Computed properties of Pb5Ge7 (P3)

Pb5Ge7 was modelled from Sn5Ge7 (P3; itself made from Ge by substitution) by replacing Sn by Pb.

How was it computed?
Structure relaxed by PBE in the program VASP. Relaxed separately: the machine-learned potential PET-OMAD-S.

Computing times, on virtual CPUs of a shared server
Method | k-points | One run
PBE (VASP) | 5×5×5 | not given
SCAN (GPAW) | 5×5×5 | 6.7 min on 8 CPUs
PET-OMAD-S | n/a | under 1 s on 1 CPU
One run is the wall time to compute the 12-atom cell from scratch, at fixed geometry with those k-points, plus any analysis of its bands, orbitals and charges, which differs between methods.

The density of states is a broadened average over interpolated bands, and can be 20% or more from the value at the Fermi level itself.

Where are the atoms?
The crystal is trigonal (P3). Its primitive cell in POSCAR format:
Pb5Ge7
1.0
0 3.8281 -6.6305
0 3.8281 6.6305
7.4229 0 0
Ge Pb
7 5
Direct
0.3333 0.6667 0.9644
0.9942 0.3557 0.0499
0 0 0.5561
0.6443 0.6385 0.0499
0.6667 0.3333 0.9342
0.6667 0.3333 0.5942
0.3615 0.0058 0.0499
0.9762 0.3193 0.4254
0.3333 0.6667 0.5917
0 0 0.9333
0.6807 0.6569 0.4254
0.3431 0.0238 0.4254

What does the calculation predict?
Formation energy (eV/atom): PBE gives 0.260, PET-OMAD-S gives 0.242
Volume per atom (Å³): PBE gives 31.40, PET-OMAD-S gives 30.00
Bulk modulus (GPa): PET-OMAD-S gives 43
Density of states within 0.4 eV of E_F (states/eV per atom): PBE gives 0.29
Shear modulus (GPa): PET-OMAD-S gives 17
Highest phonon at Γ (cm⁻¹): PET-OMAD-S gives 230

It has no band gap in PBE, and the states at the Fermi level are mainly Ge p and Pb p. Local-orbital LDA in the program CP2K disagrees on the volume per atom, giving 27.75 Å³.

What is known of its stability?
At 0 K, local-orbital LDA in the program CP2K finds no imaginary vibration at the zone centre. In PBE it is unstable against its elements.